Relaxed structures: CoPd2Ni4

Films of CoPd2Ni4 with (11-20) faces were cut to different thicknesses. Each has the bulk's composition, and bare surfaces. The in-plane lattice was held at the bulk's, and all atoms relaxed.

CoPd2Ni4 (R3m), spin-polarized, relaxed in r2SCAN:
{"group": "R3m", "cell": {"a": 2.596, "c": 43.553}, "sites": [["Co", "3a", 0, 0, 0.1471], ["Ni", "3a", 0, 0, 0.2815], ["Ni", "3a", 0, 0, 0.5704], ["Ni", "3a", 0, 0, 0.7141], ["Ni", "3a", 0, 0, 0.8586], ["Pd", "3a", 0, 0, 0.4305], ["Pd", "3a", 0, 0, 0.9979]]}

The (11-20) surface of CoPd2Ni4 (R3m), 3.9 Å film, spin-polarized, relaxed in PBEsol:
21
Lattice="14.4569 0 0 -0.4586 4.4364 0 0 0 15.575" pbc="T T F"
Pd 14.168 2.269 6.417
Pd 3.784 4.079 6.415
Ni 1.953 0.957 6.639
Ni 10.275 0.341 6.676
Ni 8.114 1.551 6.673
Co 6.039 2.806 6.685
Ni 11.892 3.529 6.661
Pd 14.392 0.048 7.787
Co 6.234 0.568 7.787
Ni 12.161 1.336 7.787
Pd 3.989 1.863 7.787
Ni 10.02 2.544 7.787
Ni 1.737 3.182 7.787
Ni 7.911 3.764 7.787
Ni 10.275 0.341 8.899
Ni 1.953 0.957 8.936
Ni 8.114 1.551 8.902
Co 6.039 2.806 8.89
Ni 11.892 3.529 8.914
Pd 14.168 2.269 9.158
Pd 3.784 4.079 9.16

The (11-20) surface of CoPd2Ni4 (R3m), 3.9 Å film, spin-polarized, relaxed in r2SCAN:
21
Lattice="14.5949 0.0023 0 -0.4623 4.4718 0 0 0 15.575" pbc="T T F"
Pd 14.278 2.327 6.413
Pd 3.824 4.112 6.39
Ni 1.97 0.973 6.619
Ni 10.378 0.306 6.676
Ni 8.21 1.547 6.666
Co 6.097 2.87 6.657
Ni 12.003 3.531 6.658
Pd 14.538 0.098 7.787
Co 6.293 0.587 7.787
Ni 12.252 1.31 7.787
Pd 4.035 1.882 7.787
Ni 10.117 2.536 7.787
Ni 1.756 3.228 7.787
Ni 8.005 3.774 7.787
Ni 10.378 0.306 8.899
Ni 8.21 1.547 8.909
Co 6.097 2.87 8.918
Ni 12.003 3.531 8.917
Ni 1.97 0.973 8.956
Pd 14.278 2.327 9.162
Pd 3.824 4.112 9.185

The (11-20) surface of CoPd2Ni4 (R3m), 5.1 Å film, spin-polarized, relaxed in PBEsol:
28
Lattice="14.4569 0 0 -0.4586 4.4364 0 0 0 16.8625" pbc="T T F"
Pd 14.158 2.255 6.357
Pd 3.81 4.09 6.361
Ni 10.26 0.325 6.746
Ni 1.956 0.946 6.715
Ni 11.896 3.528 6.739
Ni 8.12 1.581 6.758
Co 6.037 2.801 6.778
Pd 14.397 0.038 7.742
Co 6.244 0.572 7.749
Ni 12.15 1.335 7.74
Pd 3.975 1.874 7.73
Ni 1.725 3.171 7.708
Ni 7.905 3.779 7.748
Ni 10.041 2.542 7.777
Ni 10.271 0.324 9.085
Ni 8.135 1.561 9.114
Pd 14.168 2.256 9.121
Co 6.015 2.79 9.113
Ni 11.92 3.553 9.122
Pd 3.745 4.092 9.133
Ni 1.955 0.953 9.154
Co 6.267 0.583 10.085
Ni 12.125 1.309 10.123
Ni 10.031 2.544 10.116
Ni 1.727 3.164 10.147
Ni 7.891 3.799 10.105
Pd 14.387 0.037 10.505
Pd 4.04 1.872 10.501

The (11-20) surface of CoPd2Ni4 (R3m), 5.1 Å film, spin-polarized, relaxed in r2SCAN:
28
Lattice="14.5949 0.0023 0 -0.4623 4.4718 0 0 0 16.8625" pbc="T T F"
Pd 14.283 2.293 6.335
Pd 3.826 4.083 6.335
Ni 10.352 0.331 6.743
Ni 1.97 0.961 6.677
Ni 12.007 3.578 6.73
Ni 8.198 1.596 6.758
Co 6.089 2.832 6.789
Pd 14.542 0.066 7.736
Co 6.306 0.573 7.72
Ni 12.265 1.342 7.739
Pd 4.021 1.853 7.733
Ni 1.747 3.228 7.688
Ni 10.154 2.544 7.758
Ni 7.996 3.804 7.75
Ni 10.385 0.308 9.104
Ni 8.227 1.569 9.112
Pd 14.311 2.302 9.126
Co 6.075 2.808 9.142
Ni 12.034 3.578 9.124
Pd 3.79 4.089 9.129
Ni 1.978 0.993 9.174
Co 6.32 0.597 10.074
Ni 12.238 1.343 10.133
Ni 10.121 2.567 10.12
Ni 7.966 3.832 10.104
Ni 1.739 3.197 10.185
Pd 14.514 0.057 10.527
Pd 4.057 1.847 10.527

The (11-20) surface of CoPd2Ni4 (R3m), 6.4 Å film, spin-polarized, relaxed in PBEsol:
35
Lattice="14.4569 0 0 -0.4586 4.4364 0 0 0 18.15" pbc="T T F"
Pd 14.135 2.231 6.353
Pd 3.832 4.114 6.357
Ni 1.954 0.955 6.689
Ni 11.862 3.498 6.729
Ni 10.258 0.323 6.763
Ni 8.124 1.572 6.766
Co 6.066 2.839 6.762
Pd 14.386 0.015 7.676
Pd 3.99 1.89 7.674
Ni 1.729 3.174 7.711
Co 6.253 0.598 7.821
Ni 12.151 1.307 7.791
Ni 10.026 2.533 7.83
Ni 7.916 3.784 7.815
Ni 10.292 0.338 9.075
Ni 1.947 0.951 9.075
Ni 8.116 1.561 9.075
Pd 14.196 2.243 9.075
Co 6.025 2.832 9.075
Ni 11.915 3.511 9.075
Pd 3.719 4.101 9.075
Co 6.253 0.598 10.329
Ni 10.026 2.533 10.32
Ni 7.916 3.784 10.335
Ni 12.151 1.307 10.359
Ni 1.729 3.174 10.439
Pd 14.386 0.015 10.474
Pd 3.99 1.89 10.476
Ni 10.258 0.323 11.387
Ni 8.124 1.572 11.384
Co 6.066 2.839 11.387
Ni 11.862 3.498 11.42
Ni 1.954 0.955 11.461
Pd 14.135 2.231 11.797
Pd 3.832 4.114 11.793

The (11-20) surface of CoPd2Ni4 (R3m), 6.4 Å film, spin-polarized, relaxed in r2SCAN:
35
Lattice="14.5949 0.0023 0 -0.4623 4.4718 0 0 0 18.15" pbc="T T F"
Pd 14.27 2.252 6.333
Pd 3.855 4.119 6.323
Ni 1.971 0.946 6.597
Ni 11.965 3.526 6.662
Ni 10.355 0.346 6.756
Ni 8.209 1.616 6.762
Co 6.117 2.874 6.768
Pd 14.516 0.02 7.66
Pd 4.018 1.875 7.665
Ni 1.746 3.186 7.697
Co 6.324 0.614 7.815
Ni 12.261 1.316 7.787
Ni 10.129 2.581 7.814
Ni 8 3.829 7.822
Ni 10.398 0.353 9.075
Ni 1.96 0.94 9.075
Ni 8.217 1.598 9.075
Pd 14.343 2.271 9.075
Co 6.087 2.838 9.075
Ni 12.036 3.53 9.075
Pd 3.758 4.106 9.075
Co 6.324 0.614 10.335
Ni 10.129 2.581 10.336
Ni 8 3.829 10.328
Ni 12.261 1.316 10.363
Pd 14.516 0.02 10.49
Pd 4.018 1.875 10.485
Ni 1.746 3.186 10.453
Ni 10.355 0.346 11.394
Ni 8.209 1.616 11.388
Co 6.117 2.874 11.382
Ni 11.965 3.526 11.488
Ni 1.971 0.946 11.553
Pd 14.27 2.252 11.817
Pd 3.855 4.119 11.826
